Relaxed structures: Zr5TiN6

Biaxial strain was applied to Zr5TiN6 in the (001) plane. Positive strain is tensile. Indices refer to the conventional cell of the ordered crystal (Pmmm). On the cubic axes of the simpler crystal in which Ti and Zr aren't told apart, (001) is of the type {110}. The atoms and the rest of the lattice relaxed, so that the only stress is the imposed one.

Zr5TiN6 (Pmmm), -1% biaxial strain in the (001) plane, relaxed in r2SCAN (VASP):
{"group": "Pmmm", "cell": {"a": 3.173, "b": 4.498, "c": 9.701}, "sites": [["N", "1a", 0, 0, 0], ["N", "1h", 0.5, 0.5, 0.5], ["N", "2q", 0, 0, 0.3421], ["N", "2t", 0.5, 0.5, 0.1695], ["Ti", "1d", 0.5, 0, 0.5], ["Zr", "1e", 0, 0.5, 0], ["Zr", "2r", 0, 0.5, 0.3383], ["Zr", "2s", 0.5, 0, 0.1698]]}

Zr5TiN6 (Pmmm), -1% biaxial strain in the (001) plane, relaxed in PBEsol (VASP):
{"group": "Pmmm", "cell": {"a": 3.149, "b": 4.466, "c": 9.631}, "sites": [["N", "1a", 0, 0, 0], ["N", "1h", 0.5, 0.5, 0.5], ["N", "2q", 0, 0, 0.3429], ["N", "2t", 0.5, 0.5, 0.1692], ["Ti", "1d", 0.5, 0, 0.5], ["Zr", "1e", 0, 0.5, 0], ["Zr", "2r", 0, 0.5, 0.338], ["Zr", "2s", 0.5, 0, 0.1703]]}

Zr5TiN6 (Pmmm), -2% biaxial strain in the (001) plane, relaxed in r2SCAN (VASP):
{"group": "Pmmm", "cell": {"a": 3.141, "b": 4.452, "c": 9.765}, "sites": [["N", "1a", 0, 0, 0], ["N", "1h", 0.5, 0.5, 0.5], ["N", "2q", 0, 0, 0.3425], ["N", "2t", 0.5, 0.5, 0.1696], ["Ti", "1d", 0.5, 0, 0.5], ["Zr", "1e", 0, 0.5, 0], ["Zr", "2r", 0, 0.5, 0.3384], ["Zr", "2s", 0.5, 0, 0.1697]]}

Zr5TiN6 (Pmmm), -2% biaxial strain in the (001) plane, relaxed in PBEsol (VASP):
{"group": "Pmmm", "cell": {"a": 3.117, "b": 4.421, "c": 9.695}, "sites": [["N", "1a", 0, 0, 0], ["N", "1h", 0.5, 0.5, 0.5], ["N", "2q", 0, 0, 0.3432], ["N", "2t", 0.5, 0.5, 0.1693], ["Ti", "1d", 0.5, 0, 0.5], ["Zr", "1e", 0, 0.5, 0], ["Zr", "2r", 0, 0.5, 0.3381], ["Zr", "2s", 0.5, 0, 0.1702]]}

Zr5TiN6 (Pmmm), -3% biaxial strain in the (001) plane, relaxed in r2SCAN (VASP):
{"group": "Pmmm", "cell": {"a": 3.109, "b": 4.407, "c": 9.833}, "sites": [["N", "1a", 0, 0, 0], ["N", "1h", 0.5, 0.5, 0.5], ["N", "2q", 0, 0, 0.3429], ["N", "2t", 0.5, 0.5, 0.1697], ["Ti", "1d", 0.5, 0, 0.5], ["Zr", "1e", 0, 0.5, 0], ["Zr", "2r", 0, 0.5, 0.3387], ["Zr", "2s", 0.5, 0, 0.1696]]}

Zr5TiN6 (Pmmm), -3% biaxial strain in the (001) plane, relaxed in PBEsol (VASP):
{"group": "Pmmm", "cell": {"a": 3.085, "b": 4.376, "c": 9.763}, "sites": [["N", "1a", 0, 0, 0], ["N", "1h", 0.5, 0.5, 0.5], ["N", "2q", 0, 0, 0.3435], ["N", "2t", 0.5, 0.5, 0.1694], ["Ti", "1d", 0.5, 0, 0.5], ["Zr", "1e", 0, 0.5, 0], ["Zr", "2r", 0, 0.5, 0.3383], ["Zr", "2s", 0.5, 0, 0.17]]}

Zr5TiN6 (Pmmm), -3% biaxial strain in the (001) plane, other dimensions held, relaxed in r2SCAN (VASP):
{"group": "Pmmm", "cell": {"a": 3.109, "b": 4.407, "c": 9.636}, "sites": [["N", "1a", 0, 0, 0], ["N", "1h", 0.5, 0.5, 0.5], ["N", "2q", 0, 0, 0.3432], ["N", "2t", 0.5, 0.5, 0.1694], ["Ti", "1d", 0.5, 0, 0.5], ["Zr", "1e", 0, 0.5, 0], ["Zr", "2r", 0, 0.5, 0.3381], ["Zr", "2s", 0.5, 0, 0.1701]]}

Zr5TiN6 (Pmmm), -3% biaxial strain in the (001) plane, other dimensions held, relaxed in PBEsol (VASP):
{"group": "Pmmm", "cell": {"a": 3.085, "b": 4.376, "c": 9.566}, "sites": [["N", "1a", 0, 0, 0], ["N", "1h", 0.5, 0.5, 0.5], ["N", "2q", 0, 0, 0.3438], ["N", "2t", 0.5, 0.5, 0.1692], ["Ti", "1d", 0.5, 0, 0.5], ["Zr", "1e", 0, 0.5, 0], ["Zr", "2r", 0, 0.5, 0.3378], ["Zr", "2s", 0.5, 0, 0.1705]]}
